Relaxed structures: CsCl

Films of CsCl with (110) faces were cut to different thicknesses. Each has the bulk's composition, and bare surfaces. The in-plane lattice was held at the bulk's, and all atoms relaxed.

The (110) surface of CsCl (Pm-3m), 11.5 Å film, relaxed in PBEsol (VASP):
8
Lattice="4.0712 0 0 0 5.7576 0 0 0 21.6364" pbc="T T F"
Cs 0 2.879 6.54
Cl 2.036 0 6.55
Cs 0 0 9.373
Cl 2.036 2.879 9.352
Cl 2.036 0 12.285
Cs 0 2.879 12.264
Cs 0 0 15.096
Cl 2.036 2.879 15.086

The (110) surface of CsCl (Pm-3m), 17.3 Å film, relaxed in PBEsol (VASP):
12
Lattice="4.0712 0 0 0 5.7576 0 0 0 27.394" pbc="T T F"
Cl 2.036 0 6.545
Cs 0 2.879 6.538
Cs 0 0 9.369
Cl 2.036 2.879 9.354
Cl 2.036 0 12.264
Cs 0 2.879 12.254
Cs 0 0 15.14
Cl 2.036 2.879 15.13
Cl 2.036 0 18.04
Cs 0 2.879 18.025
Cl 2.036 2.879 20.849
Cs 0 0 20.856
